Zr2RuPd (P4/mmm)

The starting structure is a calculated one from the Alexandria database (agm001121548).

Our DFT code relaxed the cell in r2SCAN, with our DFT code's soft PAW datasets, plane waves to 500 eV, Gaussian smearing of 0.1 eV. That geometry also served for the hybrid HSE06 (our DFT code). A copy was also relaxed with PBEsol (our DFT code) and the machine-learned potential PET-OMat-S.

Computing times, on virtual CPUs of a shared AMD EPYC server
Method | k-points | One run
r2SCAN (our DFT code) | 12×12×6 | 35 s on 1 CPU
r2SCAN (VASP) | 12×12×6 | not given
PBEsol (our DFT code) | 12×12×6 | 23 s on 1 CPU
v2-sregTM (VASP) | 12×12×6 | not given
r2SCAN (our DFT code, second run) | 12×12×6 | 20 s on 1 CPU
HSE06 (our DFT code) | 11×11×6 | 31 s on 6 CPUs
PET-OMat-S | n/a | under 1 s on 1 CPU
One run is the wall time to compute the 4-atom cell from scratch, at fixed geometry with those k-points, plus any analysis of its bands, orbitals and charges, which differs between methods.

The Fermi velocity is from interpolated bands, which at times puts it 10 to 20% too low. HSE06 tends to make a metal's bands too wide and its moments too large, so a GGA is often nearer to measurement. The density of states is a broadened average over interpolated bands, and can be 20% or more from the value at the Fermi level itself.

The crystal is tetragonal (P4/mmm). Its primitive cell in extended XYZ format, in Å:
4
Lattice="3.2569 0 0 0 3.2569 0 0 0 6.7686" pbc="T T T"
Zr 0 0 1.635
Zr 0 0 5.134
Ru 1.628 1.628 0
Pd 1.628 1.628 3.384

At 0 K, PBEsol finds no imaginary vibration at the zone centre.

Formation energy (eV/atom): r2SCAN gives −0.650, PBEsol gives −0.610, PET-OMat-S gives −0.610
Volume per atom (Å³): r2SCAN gives 17.95, PBEsol gives 17.49, PET-OMat-S gives 18.19
Bulk modulus (GPa): PBEsol gives 174, PET-OMat-S gives 150
Density of states at E_F (states/eV per atom): r2SCAN gives 0.77, HSE06 gives 0.66, PBEsol gives 0.82
Shear modulus (GPa): PBEsol gives 45, PET-OMat-S gives 35
Debye temperature from elasticity (K): PBEsol gives 287, PET-OMat-S gives 253
Highest phonon at Γ (cm⁻¹): PBEsol gives 229, PET-OMat-S gives 216
Mean Fermi velocity (10⁵ m/s): r2SCAN gives 4.5, HSE06 gives 5.0, PBEsol gives 4.3

It has no band gap in r2SCAN. It has none in HSE06 either.